Rb2LiFeF6 (R-3m)

The starting structure is Materials Project mp-22663.

Method
VASP relaxed the atoms and the lattice in PBE+U, with PBE PAW potentials (Li_sv, F, Fe_pv, Rb_sv), a 520 eV cutoff, Gaussian smearing of 0.05 eV, U = 5.3 eV on Fe d and 5×5×5 k-points along the computed cell's own vectors. r2SCAN was run once at that geometry, with no U, from the same starting spins. The spins are collinear and spin–orbit coupling is left out, so no moment has an orbital part. An atom's moment is the part within a sphere round it, so the atoms' moments needn't add up to the cell's. In a test, such moments on V to Ni lay typically 0.2 to 0.4 μB from measured ordered moments. In a test, a search of spin orders like the one below ended with antiparallel spins for three in four known antiferromagnets, and with parallel ones for seven in eight ferromagnets.

Computing times, on virtual CPUs of a shared Intel Xeon server
Method | k-points | Work | Runs | Total CPU time
PBE+U (VASP) | 5×5×5 | 1 cell of 20 atoms, relaxed | 3 | 83 min
r2SCAN (VASP) | 5×5×5 | 1 cell of 20 atoms, fixed geometry | 1 | 93 min
A total includes any relaxation, mostly from another method's geometry, and further runs for band edges, spin states, other properties or references, whose cells and meshes can differ.

The PBE+U formation energy is against the pure elements, each relaxed by the same method but with no U on Fe. It includes the fitted corrections of Wang et al. (2021) that the Materials Project uses: −0.462 eV for each F and −2.256 eV for each Fe. In a test on known compounds, such values lay typically 0.05 eV per atom from measured enthalpies, and over 0.18 in one case of ten. It doesn't show whether the crystal is stable against other compounds.

Structure
The crystal is trigonal, R-3m (No. 166, hexagonal axes), with a = 5.984 Å, c = 29.208 Å. These and the sites are of the conventional cell, and the computed one has 20 atoms.

Element | Site | Position | Spin moment in PBE+U (μB) | Spin moment in r2SCAN (μB)
Li | 6c | 0, 0, 0.4032 | 0.00 | 0.00
F | 18h | 0.1575, 0.3151, 0.0383 | 0.08 | 0.10
F | 18h | 0.0355, 0.5178, 0.1256 | 0.08 | 0.10
Fe | 3a | 0, 0, 0 | 4.42 | 4.29
Fe | 3b | 0, 0, 1/2 | 4.40 | 4.26
Rb | 6c | 0, 0, 0.1276 | 0.00 | 0.00
Rb | 6c | 0, 0, 0.2825 | 0.00 | 0.00

Results
Property | Method and value
Net spin moment of the 20-atom cell | PBE+U gives 10.00 μB, r2SCAN gives 10.00 μB
Formation energy | PBE+U gives −2.981 eV/atom
Volume | PBE+U gives 15.10 Å³ per atom

In PBE+U the state given has parallel spins, and a gap at the computed k-points. Its spins started with sizes of 5 μB on Fe. The crystal was first relaxed from a start with parallel spins, and one other pattern of signs was then tried at that geometry. The first state is the one given. The other had antiparallel spins that cancel, and lay within 1 meV per atom of Fe of it, above or below. So small a difference leaves the true order open. The relaxation kept the symmetry of the atoms and their starting spins. Any distortions of under 0.02 Å were then averaged out.